Relaxed structures: ScBiSe2Te

A second layer was laid on a sheet of ScBiSe2Te, in different stackings. The atoms and the in-plane lattice relaxed, and the threefold axis kept the layers from sliding.

A sheet of ScBiSe2Te, relaxed in PBE+D3(BJ) (GPAW):
5
Lattice="4.0464 0 0 -2.0232 3.5042 0 0 0 19.9621" pbc="T T F"
Te 0 0 6.463
Bi 0 2.336 8.328
Se 2.023 1.168 10.331
Sc 0 0 12.014
Se 0 2.336 13.24

A sheet of ScBiSe2Te, two layers, parallel, Te over Sc, relaxed in PBE+D3(BJ) (GPAW):
10
Lattice="4.0459 0 0 -2.0229 3.5038 0 0 0 29.5502" pbc="T T F"
Te 0 0 6.511
Bi 0 2.336 8.375
Se 2.023 1.168 10.381
Sc 0 0 12.052
Se 0 2.336 13.272
Te 0 0 16.272
Bi 0 2.336 18.136
Se 2.023 1.168 20.143
Sc 0 0 21.825
Se 0 2.336 23.052

A sheet of ScBiSe2Te, two layers, parallel, Te over a deeper Se, relaxed in PBE+D3(BJ) (GPAW):
10
Lattice="4.0452 0 0 -2.0226 3.5033 0 0 0 29.5502" pbc="T T F"
Te 0 0 6.522
Bi 0 2.336 8.385
Se 2.023 1.168 10.393
Sc 0 0 12.058
Se 0 2.336 13.291
Te 2.023 1.168 16.265
Bi 0 0 18.127
Se 0 2.336 20.129
Sc 2.023 1.168 21.811
Se 0 0 23.038

A sheet of ScBiSe2Te, two layers, turned 180°, Te over Sc, relaxed in PBE+D3(BJ) (GPAW):
10
Lattice="4.049 0 0 -2.0245 3.5065 0 0 0 29.5502" pbc="T T F"
Te 0 0 6.509
Bi 0 2.338 8.371
Se 2.024 1.169 10.377
Sc 0 0 12.045
Se 0 2.338 13.267
Te 0 0 16.284
Bi 2.024 1.169 18.145
Se 0 2.338 20.146
Sc 0 0 21.825
Se 2.024 1.169 23.05

A sheet of ScBiSe2Te, two layers, turned 180°, Te over a deeper Se, relaxed in PBE+D3(BJ) (GPAW):
10
Lattice="4.0424 0 0 -2.0212 3.5008 0 0 0 29.5502" pbc="T T F"
Te 0 0 6.485
Bi 0 2.334 8.35
Se 2.021 1.167 10.359
Sc 0 0 12.028
Se 0 2.334 13.261
Te 2.021 1.167 16.293
Bi 0 2.334 18.159
Se 0 0 20.164
Sc 2.021 1.167 21.846
Se 0 2.334 23.075
